CaIrAlGa5 (P4mm)

CaIrAlGa5 was modelled from CaPtGa6 (P4/mmm) by replacing Pt by Ir, then replacing 16.7% of the Ga by Al in an ordered pattern.

Method
Structure relaxed by r2SCAN in the program VASP. Relaxed separately: PBEsol (GPAW) and the machine-learned potential SevenNet-0.

Computing times, on virtual CPUs of a shared AMD EPYC server
Method | k-points | One run
r2SCAN (VASP) | 10×10×5 | not given
r2SCAN (GPAW) | 10×10×5 | 2.4 min on 6 CPUs
PBEsol (GPAW) | 10×10×5 | 2.4 min on 2 CPUs
SCAN+rVV10 (VASP) | 10×10×5 | not given
SevenNet-0 | n/a | under 1 s on 1 CPU
One run is the wall time to compute the 8-atom cell from scratch, at fixed geometry with those k-points, plus any analysis of its bands, orbitals and charges, which differs between methods.

The density of states is a broadened average over interpolated bands, and can be 20% or more from the value at the Fermi level itself.

Structure
The crystal is tetragonal (P4mm). Its primitive cell in extended XYZ format, in Å:
8
Lattice="-4.2467 0 0 0 -4.2467 0 0 0 8.378" pbc="T T T"
Ca 0 0 8.304
Al -2.123 -2.123 1.233
Ga -2.123 -2.123 7.154
Ga 0 -2.123 2.795
Ga 0 -2.123 5.599
Ga -2.123 0 2.795
Ga -2.123 0 5.599
Ir 0 0 4.223

Properties
Method | Formation energy (eV/atom) | Volume per atom (Å³) | Bulk modulus (GPa) | Density of states within 0.4 eV of E_F (states/eV per atom)
r2SCAN | −0.403 | 18.89 | n/a | 0.32
PBEsol | −0.352 | 18.91 | n/a | 0.34
SevenNet-0 | −0.384 | 19.37 | 71 | n/a

It has no band gap in r2SCAN, and the states at the Fermi level are mainly Ga p and Ir d.

Stability
At 0 K, SevenNet-0 finds a vibration that is very soft or unstable. Its r2SCAN energy of mixing from CaIrGa6 and CaIrAl6 in the P4/mmm structure is +53 meV/atom.